CdSnZn2Te4 (C2/m)

The starting structure is that of CdTe (Fm-3m), with 1/2 of the Cd replaced by Zn and 1/4 of the Cd replaced by Sn in one ordered arrangement.

How was it computed?
VASP relaxed the cell in r2SCAN, with PBE PAW potentials (Zn, Cd, Sn_d, Te), a 450 eV cutoff, Gaussian smearing of 0.1 eV. A copy was also relaxed with PBEsol (VASP) and the machine-learned potential PET-OMat-S.

Computing times, on virtual CPUs of a shared AMD EPYC server
Method | k-points | One run
r2SCAN (VASP) | 9×9×5 | 6.4 min on 16 CPUs
PBEsol (VASP) | 9×9×5 | 3.3 min on 4 CPUs
HSE06 (VASP) | 8×8×6 | 3.8 h on 16 CPUs
PET-OMat-S | n/a | under 1 s on 1 CPU
One run is the wall time to compute the 8-atom cell from scratch, at fixed geometry with those k-points, plus any analysis of its bands, orbitals and charges, which differs between methods. HSE06 (VASP) takes its exact exchange from every second k-point along each axis.

The density of states is a broadened average over interpolated bands, and can be 20% or more from the value at the Fermi level itself.

Where are the atoms?
The crystal is monoclinic (C2/m). Its primitive cell in extended XYZ format, in Å:
8
Lattice="7.035 -2.1087 0.0089 7.035 2.1087 0.0089 -1.2701 0 7.1509" pbc="T T T"
Zn 2.664 0 5.368
Zn 10.136 0 1.801
Cd 6.4 0 3.584
Sn 0 0 0
Te 1.41 0 2.746
Te 7.847 0 6.264
Te 4.953 0 0.905
Te 11.39 0 4.423

What does the calculation predict?
Formation energy (eV/atom): r2SCAN gives −0.292, PBEsol gives −0.232, PET-OMat-S gives −0.240
Volume per atom (Å³): r2SCAN gives 26.53, PBEsol gives 25.55, PET-OMat-S gives 27.14
Bulk modulus (GPa): PET-OMat-S gives 47
Density of states at E_F (states/eV per atom): r2SCAN gives 0.14, PBEsol gives 0.17

It has no band gap in r2SCAN. It has none in HSE06 either.

What is known of its stability?
At 0 K, PET-OMat-S finds it unstable, with imaginary vibration in a supercell of 64 atoms (down to 26i cm⁻¹).